Crystal record: Nb2WMoC4 (P3m1)

The starting structure is that of MoC (P-6m2), with 1/2 of the Mo replaced by Nb and 1/4 of the Mo replaced by W in one ordered arrangement.

Method
The geometry is from r2SCAN (our DFT code, 500 eV cutoff) under symmetry constraints. Single-point runs followed with the hybrid HSE06 (our DFT code). Values from PBEsol (our DFT code) and the machine-learned potential PET-OMat-S follow a separate relaxation.

Computing times, on virtual CPUs of a shared AMD EPYC server
Method | k-points | One run
r2SCAN (our DFT code) | 15×15×4 | 84 s on 1 CPU
r2SCAN (VASP) | 15×15×4 | not given
PBEsol (our DFT code) | 15×15×4 | 47 s on 1 CPU
r2SCAN+SOC (our DFT code) | 15×15×4 | 2.6 min on 1 CPU
HSE06 (our DFT code) | 14×14×4 | 52 s on 8 CPUs
HISS (our DFT code) | 14×14×4 | 81 s on 8 CPUs
PET-OMat-S | n/a | under 1 s on 1 CPU
One run is the wall time to compute the 8-atom cell from scratch, at fixed geometry with those k-points, plus any analysis of its bands, orbitals and charges, which differs between methods.

The formation energy's elemental references include diamond-cubic C. HSE06 tends to make a metal's bands too wide and its moments too large, so a GGA is often nearer to measurement. The density of states is a broadened average over interpolated bands, and can be 20% or more from the value at the Fermi level itself.

Structure
The crystal is trigonal, P3m1 (No. 156), with a = 2.977 Å, c = 11.413 Å. Its sites are C 1b (1/3, 2/3, 0.1252), 1b (1/3, 2/3, 0.3842), 1b (1/3, 2/3, 0.6249), 1b (1/3, 2/3, 0.8658); Nb 1a (0, 0, 0.9993), 1a (0, 0, 0.2511); Mo 1a (0, 0, 0.5015); W 1a (0, 0, 0.7480).

Properties
Property | r2SCAN | HSE06 | PBEsol | PET-OMat-S
Formation energy (eV/atom) | −0.231 | n/a | −0.217 | −0.190
Volume per atom (Å³) | 10.95 | n/a | 10.75 | 11.10
Bulk modulus (GPa) | n/a | n/a | 334 | 311
Density of states at E_F (states/eV per atom) | 0.42 | 0.34 | 0.44 | n/a
Shear modulus (GPa) | n/a | n/a | 179 | 167
Debye temperature from elasticity (K) | n/a | n/a | 638 | 619
Highest phonon at Γ (cm⁻¹) | n/a | n/a | 722 | 722

It has no band gap in r2SCAN. It has none in HSE06 or HISS either.

Stability
At 0 K, PBEsol finds no imaginary vibration at the zone centre.